Computed properties of Li2SiTe3 (P31m)

Li2SiTe3 was modelled from Cu2SiTe3 (Cc) by rearranging the Si and Cu atoms into a pattern of space group Cm, then replacing Cu by Li.

We optimised the atoms and lattice with plane-wave PBEsol in GPAW, keeping the symmetry. We then ran the hybrid HSE06 (VASP) and MGGAC (VASP) on the result.

Computing times, on virtual CPUs of a shared Intel Xeon server
Method | k-points | One run
PBEsol (GPAW) | 5×5×5 | 6.4 min on 2 CPUs
MGGAC (VASP) | 5×5×5 | not given
HSE06 (VASP) | 3×3×3 | not given
One run is the wall time to compute the 12-atom cell from scratch, at fixed geometry with those k-points, plus any analysis of its bands, orbitals and charges, which differs between methods.

An atom moved by 1.2 Å as the cell relaxed, so its bonds may not be those that it was built with. The cell's proportions changed by 44% as it relaxed. A machine-learned potential finds that this structure, once disturbed, distorts and gains at least 13 meV per atom. Spin-orbit coupling is left out of the properties listed below, though the crystal holds Te. MGGAC is a meta-GGA whose exchange comes from a model hole and depends on the kinetic energy density alone.

Trigonal, P31m (No. 157), with a = 7.590 Å, c = 6.709 Å
Si 2b (1/3, 2/3, 0.016)
Li 3c (0, 0.6808, 0.482), 1a (0, 0, 0.949)
Te 3c (0, 0.4086, 0.833), 2b (1/3, 2/3, 0.377), 1a (0, 0, 0.347)

Li has 4 Te at 2.59 to 3.20 Å; Si has 4 Te at 2.42 to 2.61 Å.

Band gap (eV): PBEsol gives 0.00, HSE06 gives 0.56, MGGAC gives 0.65
Formation energy (eV/atom): PBEsol gives −0.397
Volume per atom (Å³): PBEsol gives 27.90
Harmonic-mean electron mass (m_e): MGGAC gives 0.233
Harmonic-mean hole mass (m_e): MGGAC gives 0.93

It has no band gap in PBEsol. The machine-learned potential SevenNet-0 has no result, as it relaxes the crystal to another structure.